Relaxed structures: W6PCl17

One point defect at a time was put into W6PCl17: Cl vacancy (site 3 of 8); Cl vacancy (site 6 of 8); F interstitial. The perfect cell has 24 atoms. Its lattice was held, and the atoms relaxed.

W6PCl17 (Imm2), relaxed in r2SCAN+rVV10:
{"group": "Imm2", "cell": {"a": 6.759, "b": 15.754, "c": 10.069}, "sites": [["Cl", "2a", 0, 0, 0.2008], ["Cl", "2b", 0, 0.5, 0.3586], ["Cl", "2b", 0, 0.5, 0.6653], ["Cl", "4c", 0.2479, 0, 0.4801], ["Cl", "4d", 0, 0.1775, 0.4253], ["Cl", "4d", 0, 0.2924, 0.855], ["Cl", "8e", 0.2273, 0.3442, 0.2033], ["Cl", "8e", 0.2414, 0.1497, 0.0338], ["P", "2a", 0, 0, 0.8044], ["W", "4c", 0.2018, 0, 0.0046], ["W", "4d", 0, 0.0817, 0.6031], ["W", "4d", 0, 0.145, 0.8594]]}

A neutral Cl vacancy (site 3 of 8) in W6PCl17 (Imm2), 24-atom cell, spin-polarized, relaxed in r2SCAN+rVV10:
{"group": "Imm2", "cell": {"a": 6.759, "b": 15.754, "c": 10.069}, "sites": [["Cl", "2a", 0, 0, 0.2162], ["Cl", "2b", 0, 0.5, 0.6545], ["Cl", "4c", 0.2486, 0, 0.4759], ["Cl", "4d", 0, 0.1799, 0.4272], ["Cl", "4d", 0, 0.2903, 0.8466], ["Cl", "8e", 0.2232, 0.3503, 0.2048], ["Cl", "8e", 0.241, 0.1491, 0.0347], ["P", "2a", 0, 0, 0.8014], ["W", "4c", 0.1838, 0, 0.0122], ["W", "4d", 0, 0.0808, 0.6007], ["W", "4d", 0, 0.1429, 0.8595]]}

A neutral Cl vacancy (site 3 of 8) in W6PCl17 (Imm2), 24-atom cell, spin-polarized, relaxed in rVV10:
{"group": "Imm2", "cell": {"a": 6.834, "b": 15.784, "c": 10.109}, "sites": [["Cl", "2a", 0, 0, 0.2223], ["Cl", "2b", 0, 0.5, 0.658], ["Cl", "4c", 0.2477, 0.5, 0.9759], ["Cl", "4d", 0, 0.1812, 0.4227], ["Cl", "4d", 0, 0.2935, 0.8465], ["Cl", "8e", 0.2214, 0.348, 0.2035], ["Cl", "8e", 0.2411, 0.1509, 0.0364], ["P", "2a", 0, 0, 0.801], ["W", "4c", 0.1844, 0, 0.0135], ["W", "4d", 0, 0.0826, 0.5988], ["W", "4d", 0, 0.1448, 0.8592]]}

A neutral Cl vacancy (site 6 of 8) in W6PCl17 (Imm2), 24-atom cell, spin-polarized, relaxed in r2SCAN+rVV10:
23
Lattice="6.7593 0 0 3.3796 7.8769 -5.0345 -3.3796 7.8769 5.0345" pbc="T T T"
W 4.744 7.873 -4.966
W 8.775 7.873 -4.966
Cl 6.759 7.87 -3.364
Cl 3.38 7.843 -2.99
W 6.759 2.361 -1.385
Cl 6.759 4.684 -1.333
Cl 3.38 10.603 -0.865
Cl 3.38 5.09 -0.79
Cl 1.659 7.839 -0.176
Cl 5.1 7.839 -0.176
Cl 1.62 13.378 0.308
Cl 5.139 13.378 0.308
Cl 1.634 2.36 0.364
Cl 5.125 2.36 0.364
W 3.38 6.602 0.999
W 3.38 9.121 0.994
Cl 1.6 10.423 1.996
Cl 5.159 10.423 1.996
Cl 1.651 5.244 2.091
Cl 5.108 5.244 2.091
P 3.38 7.962 3.053
W 3.38 5.828 3.627
Cl 0 7.878 3.597

A neutral Cl vacancy (site 6 of 8) in W6PCl17 (Imm2), 24-atom cell, spin-polarized, relaxed in rVV10:
23
Lattice="6.834 0 0 3.417 7.8922 -5.0546 -3.417 7.8922 5.0546" pbc="T T T"
W 4.806 7.887 -4.968
W 8.862 7.887 -4.968
Cl 6.834 7.894 -3.337
Cl 3.417 7.863 -2.971
W 6.834 2.384 -1.393
Cl 6.834 4.736 -1.376
Cl 3.417 10.657 -0.902
Cl 3.417 5.079 -0.836
Cl 1.663 7.858 -0.204
Cl 5.171 7.858 -0.204
Cl 1.644 13.373 0.345
Cl 5.19 13.373 0.345
Cl 1.661 2.393 0.378
Cl 5.173 2.393 0.378
W 3.417 6.6 0.982
W 3.417 9.164 0.976
Cl 1.594 10.447 2.001
Cl 5.24 10.447 2.001
Cl 1.665 5.223 2.097
Cl 5.169 5.223 2.097
P 3.417 7.972 3.062
Cl 0 7.884 3.611
W 3.417 5.808 3.662

A neutral F interstitial in W6PCl17 (Imm2), 24-atom cell, spin-polarized, relaxed in r2SCAN+rVV10:
25
Lattice="6.7593 0 0 3.3796 7.8769 -5.0345 -3.3796 7.8769 5.0345" pbc="T T T"
Cl 6.694 7.832 -3.438
Cl 3.314 8.175 -3.046
Cl 6.694 10.478 -2.15
W 6.694 2.381 -1.279
Cl 6.694 4.776 -1.311
W 6.694 12.554 -1.329
Cl 3.314 5.309 -0.773
Cl 3.314 10.753 -0.698
Cl 1.607 7.979 -0.052
Cl 5.021 7.979 -0.052
W 1.309 0.35 0.048
W 5.319 0.35 0.048
Cl 1.523 13.698 0.137
Cl 5.105 13.698 0.137
F -0.066 11.506 0.234
Cl 1.629 2.653 0.372
Cl 4.999 2.653 0.372
W 3.314 6.703 1.132
W 3.314 9.224 1.142
Cl 1.611 5.275 2.085
Cl 5.017 5.275 2.085
Cl 1.563 10.518 2.128
Cl 5.065 10.518 2.128
P 3.314 7.866 3.235
Cl -0.066 8.158 3.565

A neutral F interstitial in W6PCl17 (Imm2), 24-atom cell, spin-polarized, relaxed in rVV10:
25
Lattice="6.834 0 0 3.417 7.8922 -5.0546 -3.417 7.8922 5.0546" pbc="T T T"
Cl 6.768 7.845 -3.399
Cl 3.351 8.206 -3.017
Cl 6.768 10.524 -2.177
W 6.768 12.619 -1.36
W 6.768 2.404 -1.284
Cl 6.768 4.829 -1.341
Cl 3.351 5.279 -0.818
Cl 3.351 10.774 -0.731
Cl 1.613 7.97 -0.086
Cl 5.088 7.97 -0.086
W 1.325 0.356 0.071
W 5.376 0.356 0.071
F -0.066 11.527 0.221
Cl 1.558 13.701 0.18
Cl 5.143 13.701 0.18
Cl 1.655 2.692 0.384
Cl 5.046 2.692 0.384
W 3.351 6.672 1.118
W 3.351 9.221 1.128
Cl 1.588 5.292 2.108
Cl 5.114 5.292 2.108
Cl 1.572 10.536 2.12
Cl 5.13 10.536 2.12
P 3.351 7.86 3.26
Cl -0.066 8.169 3.586
